Relaxed structures: Nb3Pb

One point defect at a time was put into Nb3Pb: Pb vacancy; H interstitial. The perfect cell has 32 atoms. Its lattice was held, and the atoms relaxed.

A neutral Pb vacancy in Nb3Pb (Pm-3n), 32-atom cell, relaxed in r2SCAN (VASP):
{"group": "Im-3", "cell": {"a": 10.704}, "sites": [["Nb", "24g", 0, 0.1235, 0.2429], ["Nb", "24g", 0, 0.3734, 0.2503], ["Pb", "6b", 0, 0, 0.5], ["Pb", "8c", 0.25, 0.25, 0.25]]}

A neutral Pb vacancy in Nb3Pb (Pm-3n), 32-atom cell, relaxed in PBEsol (VASP):
{"group": "Im-3", "cell": {"a": 10.608}, "sites": [["Nb", "24g", 0, 0.1231, 0.242], ["Nb", "24g", 0, 0.3737, 0.2505], ["Pb", "6b", 0, 0, 0.5], ["Pb", "8c", 0.25, 0.25, 0.25]]}

A neutral H interstitial in Nb3Pb (Pm-3n), 32-atom cell, relaxed in r2SCAN (VASP):
{"group": "R3", "cell": {"a": 15.138, "c": 9.27}, "sites": [["H", "3a", 0, 0, 0.7513], ["Nb", "9b", 0, 0.1251, 0.7513], ["Nb", "9b", 0, 0.8706, 0.2513], ["Nb", "9b", 0.0415, 0.2093, 0.086], ["Nb", "9b", 0.0417, 0.3333, 0.5846], ["Nb", "9b", 0.0418, 0.7085, 0.0846], ["Nb", "9b", 0.0424, 0.834, 0.5833], ["Nb", "9b", 0.1655, 0.4575, 0.0831], ["Nb", "9b", 0.1673, 0.7089, 0.5859], ["Pb", "3a", 0, 0, 0.0135], ["Pb", "3a", 0, 0, 0.4892], ["Pb", "9b", 0.0016, 0.5009, 0.501], ["Pb", "9b", 0.1674, 0.8323, 0.3348]]}

A neutral H interstitial in Nb3Pb (Pm-3n), 32-atom cell, relaxed in PBEsol (VASP):
{"group": "R3", "cell": {"a": 15.003, "c": 9.187}, "sites": [["H", "3a", 0, 0, 0.7511], ["Nb", "9b", 0, 0.3749, 0.2513], ["Nb", "9b", 0, 0.6248, 0.7513], ["Nb", "9b", 0.0414, 0.209, 0.0859], ["Nb", "9b", 0.0419, 0.8336, 0.5838], ["Nb", "9b", 0.1257, 0.0002, 0.751], ["Nb", "9b", 0.129, 0.1288, 0.2509], ["Nb", "9b", 0.1658, 0.4574, 0.0836], ["Nb", "9b", 0.1671, 0.7089, 0.5857], ["Pb", "3a", 0, 0, 0.0118], ["Pb", "3a", 0, 0, 0.49], ["Pb", "9b", 0.0015, 0.5009, 0.501], ["Pb", "9b", 0.167, 0.8327, 0.3351]]}
